Monoclinic InTaSe4 from first principles

InTaSe4 was built from GaTaSe4 (P2/m; itself made from VS2 by substitution) by replacing Ga by In.

How was it computed?
Structure relaxed by PBE+D3(BJ) in the program VASP. Also run on that structure: SCAN (VASP).

Computing times, on virtual CPUs of a shared server
Method | k-points | One run
PBE+D3(BJ) (VASP) | 6×10×6 | 3.7 min on 1 CPU
SCAN (VASP) | 6×10×6 | 7.6 min on 4 CPUs
One run is the wall time to compute the 6-atom cell from scratch, at fixed geometry with those k-points, plus any analysis of its bands, orbitals and charges, which differs between methods.

A machine-learned potential finds that this structure, once disturbed, distorts and gains at least 9 meV per atom. The density of states is a broadened average over interpolated bands, and can be 20% or more from the value at the Fermi level itself.

What does the calculation predict?
Property | PBE+D3(BJ) | SCAN
Formation energy (eV/atom) | −0.526 | n/a
Volume per atom (Å³) | 24.10 | n/a
Density of states at E_F (states/eV per atom) | 0.24 | 0.17

It has no band gap in PBE+D3(BJ), and the states at the Fermi level are mainly Se p and Ta d.

Where are the atoms?
The crystal is monoclinic (P2/m). Its primitive cell in fractional coordinates:
a, b, c = 6.74, 3.651, 5.875 Å; α, β, γ = 90°, 89.44°, 90°
In 0.5 0.5 0
Se 0.1452 0.5 0.7321
Se 0.3119 0 0.2604
Se 0.6881 0 0.7396
Se 0.8548 0.5 0.2679
Ta 0 0 0